Relaxed structures: Sc5AgS8

In Sc5AgS8, a fraction x of the S atoms was replaced by Se. Every composition used one cell of 14 atoms with 8 of these sites, and the atoms and the lattice relaxed.

Sc5AgS8 (F-43m), relaxed in N12 (VASP):
{"group": "F-43m", "cell": {"a": 10.575}, "sites": [["Ag", "4a", 0, 0, 0], ["S", "16e", 0.1172, 0.1172, 0.3828], ["S", "16e", 0.1348, 0.1348, 0.8652], ["Sc", "4c", 0.25, 0.25, 0.25], ["Sc", "16e", 0.13, 0.13, 0.63]]}

Sc5AgSeS7 (R3m), relaxed in PBEsol (ABINIT):
{"group": "R3m", "cell": {"a": 7.575, "c": 18.388}, "sites": [["Ag", "3a", 0, 0, 0.0035], ["S", "3a", 0, 0, 0.8686], ["S", "9b", 0.0245, 0.5123, 0.3793], ["S", "9b", 0.1803, 0.3606, 0.2057], ["Sc", "3a", 0, 0, 0.2389], ["Sc", "3a", 0, 0, 0.6315], ["Sc", "9b", 0.1748, 0.3497, 0.4584], ["Se", "3a", 0, 0, 0.3772]]}

Sc5AgSeS7 (R3m), relaxed in r2SCAN (VASP):
{"group": "R3m", "cell": {"a": 7.653, "c": 18.637}, "sites": [["Ag", "3a", 0, 0, 0.9969], ["S", "3a", 0, 0, 0.1323], ["S", "9b", 0.0254, 0.5127, 0.1278], ["S", "9b", 0.18, 0.36, 0.954], ["Sc", "3a", 0, 0, 0.3688], ["Sc", "3a", 0, 0, 0.7594], ["Sc", "9b", 0.0165, 0.5082, 0.8751], ["Se", "3a", 0, 0, 0.6221]]}

Sc5AgSeS7 (R3m), relaxed in N12 (VASP):
{"group": "R3m", "cell": {"a": 7.54, "c": 18.347}, "sites": [["Ag", "3a", 0, 0, 0.9961], ["S", "3a", 0, 0, 0.1322], ["S", "9b", 0.0255, 0.5127, 0.128], ["S", "9b", 0.1807, 0.3613, 0.954], ["Sc", "3a", 0, 0, 0.3688], ["Sc", "3a", 0, 0, 0.7599], ["Sc", "9b", 0.0179, 0.5089, 0.8749], ["Se", "3a", 0, 0, 0.6223]]}

Sc5AgSe4S4 (Imm2), relaxed in PBEsol (ABINIT):
{"group": "Imm2", "cell": {"a": 7.653, "b": 7.821, "c": 10.649}, "sites": [["Ag", "2a", 0, 0, 0.9652], ["S", "4d", 0, 0.2201, 0.3861], ["S", "4d", 0, 0.2805, 0.8655], ["Sc", "2b", 0, 0.5, 0.2813], ["Sc", "4c", 0.2404, 0.5, 0.87], ["Sc", "4d", 0, 0.2588, 0.63], ["Se", "4c", 0.2402, 0.5, 0.6227], ["Se", "4c", 0.2428, 0, 0.6274]]}

Sc5AgSe4S4 (Imm2), relaxed in r2SCAN (VASP):
{"group": "Imm2", "cell": {"a": 7.732, "b": 7.852, "c": 10.883}, "sites": [["Ag", "2a", 0, 0, 0.0313], ["S", "4d", 0, 0.225, 0.6125], ["S", "4d", 0, 0.2797, 0.1368], ["Sc", "2b", 0, 0.5, 0.7251], ["Sc", "4c", 0.2406, 0.5, 0.1297], ["Sc", "4d", 0, 0.2598, 0.3697], ["Se", "4c", 0.241, 0.5, 0.3733], ["Se", "4c", 0.2419, 0, 0.3748]]}

Sc5AgSe4S4 (Imm2), relaxed in N12 (VASP):
{"group": "Imm2", "cell": {"a": 7.627, "b": 7.748, "c": 10.708}, "sites": [["Ag", "2a", 0, 0, 0.0339], ["S", "4d", 0, 0.2242, 0.6123], ["S", "4d", 0, 0.2815, 0.137], ["Sc", "2b", 0, 0.5, 0.7231], ["Sc", "4c", 0.2403, 0.5, 0.13], ["Sc", "4d", 0, 0.2605, 0.3696], ["Se", "4c", 0.2409, 0.5, 0.3737], ["Se", "4c", 0.2425, 0, 0.3739]]}

Sc5AgSe6S2 (R3m), relaxed in PBEsol (ABINIT):
{"group": "R3m", "cell": {"a": 7.732, "c": 19.196}, "sites": [["Ag", "3a", 0, 0, 0.9852], ["S", "3a", 0, 0, 0.3906], ["S", "3a", 0, 0, 0.8591], ["Sc", "3a", 0, 0, 0.2625], ["Sc", "3a", 0, 0, 0.6302], ["Sc", "9b", 0.1732, 0.3464, 0.4567], ["Se", "9b", 0.0138, 0.5069, 0.377], ["Se", "9b", 0.174, 0.348, 0.2071]]}

Sc5AgSe6S2 (R3m), relaxed in r2SCAN (VASP):
{"group": "R3m", "cell": {"a": 7.823, "c": 19.396}, "sites": [["Ag", "3a", 0, 0, 0.9854], ["S", "3a", 0, 0, 0.3895], ["S", "3a", 0, 0, 0.8585], ["Sc", "3a", 0, 0, 0.2613], ["Sc", "3a", 0, 0, 0.6304], ["Sc", "9b", 0.1731, 0.3462, 0.4567], ["Se", "9b", 0.0157, 0.5079, 0.3774], ["Se", "9b", 0.1742, 0.3484, 0.2075]]}

Sc5AgSe6S2 (R3m), relaxed in N12 (VASP):
{"group": "R3m", "cell": {"a": 7.719, "c": 19.128}, "sites": [["Ag", "3a", 0, 0, 0.0152], ["S", "3a", 0, 0, 0.1423], ["S", "3a", 0, 0, 0.6099], ["Sc", "3a", 0, 0, 0.3694], ["Sc", "3a", 0, 0, 0.7378], ["Sc", "9b", 0.0136, 0.5068, 0.8769], ["Se", "9b", 0.0145, 0.5073, 0.1257], ["Se", "9b", 0.1747, 0.3493, 0.9559]]}

Sc5AgSe8 (F-43m), relaxed in PBEsol (ABINIT):
{"group": "F-43m", "cell": {"a": 11.125}, "sites": [["Ag", "4a", 0, 0, 0], ["Sc", "4d", 0.25, 0.25, 0.75], ["Sc", "16e", 0.1301, 0.1301, 0.3699], ["Se", "16e", 0.1169, 0.1169, 0.6169], ["Se", "16e", 0.133, 0.133, 0.133]]}

Sc5AgSe8 (F-43m), relaxed in r2SCAN (VASP):
{"group": "F-43m", "cell": {"a": 11.247}, "sites": [["Ag", "4a", 0, 0, 0], ["Sc", "4d", 0.25, 0.25, 0.75], ["Sc", "16e", 0.1301, 0.1301, 0.3699], ["Se", "16e", 0.1173, 0.1173, 0.6173], ["Se", "16e", 0.1337, 0.1337, 0.1337]]}

Sc5AgSe8 (F-43m), relaxed in N12 (VASP):
{"group": "F-43m", "cell": {"a": 11.105}, "sites": [["Ag", "4a", 0, 0, 0], ["Sc", "4c", 0.25, 0.25, 0.25], ["Sc", "16e", 0.1304, 0.1304, 0.6304], ["Se", "16e", 0.1173, 0.1173, 0.3827], ["Se", "16e", 0.134, 0.134, 0.866]]}
